Ba2LaNi3O7 (Pmmm)

Ba2LaNi3O7 was derived from Ba2LaCu3O7 (Pmmm) by replacing Cu by Ni.

Quantum ESPRESSO relaxed the cell in PBE, with GBRV 1.5 ultrasoft PBE pseudopotentials, cutoffs of 50 Ry for the orbitals and 400 Ry for the density, and Gaussian smearing of 0.1 eV. That geometry also served for r2SCAN+rVV10 (VASP). A copy was also relaxed with the machine-learned potential PET-OMat-S.

Computing times, on virtual CPUs of a shared server
Method | k-points | One run
PBE (Quantum ESPRESSO) | 8×8×3 | 6 min on 16 CPUs
r2SCAN+rVV10 (VASP) | 8×8×3 | not given
PET-OMat-S | n/a | under 1 s on 1 CPU
One run is the wall time to compute the 13-atom cell from scratch, at fixed geometry with those k-points, plus any analysis of its bands, orbitals and charges, which differs between methods.

The density of states is a broadened average over interpolated bands, and can be 20% or more from the value at the Fermi level itself. PBE often misses the gap of magnetic compounds like this one. The spins were started parallel, and another order may lie lower.

The crystal is orthorhombic (Pmmm). Its primitive cell in extended XYZ format, in Å:
13
Lattice="-3.9152 0 0 0 -3.8814 0 0 0 11.7835" pbc="T T T"
O -1.958 -1.941 9.889
O -1.958 0 0
O -1.958 0 4.319
O 0 -1.941 7.489
O -1.958 -1.941 1.895
O -1.958 0 7.465
O 0 -1.941 4.294
Ni -1.958 -1.941 3.96
Ni -1.958 -1.941 7.823
Ni -1.958 -1.941 0
Ba 0 0 2.074
Ba 0 0 9.709
La 0 0 5.892

At 0 K, PET-OMat-S finds no imaginary vibration in a supercell of 52 atoms.

Formation energy (eV/atom): PBE gives −1.846
Spin moment per atom (μB): PBE gives 0.17, r2SCAN+rVV10 gives 0.29
Volume per atom (Å³): PBE gives 13.77, PET-OMat-S gives 14.35
Bulk modulus (GPa): PET-OMat-S gives 110
Density of states within 0.4 eV of E_F (states/eV per atom): PBE gives 0.64, r2SCAN+rVV10 gives 0.33

It has no band gap in PBE, and the states at the Fermi level are mainly Ni d and O p.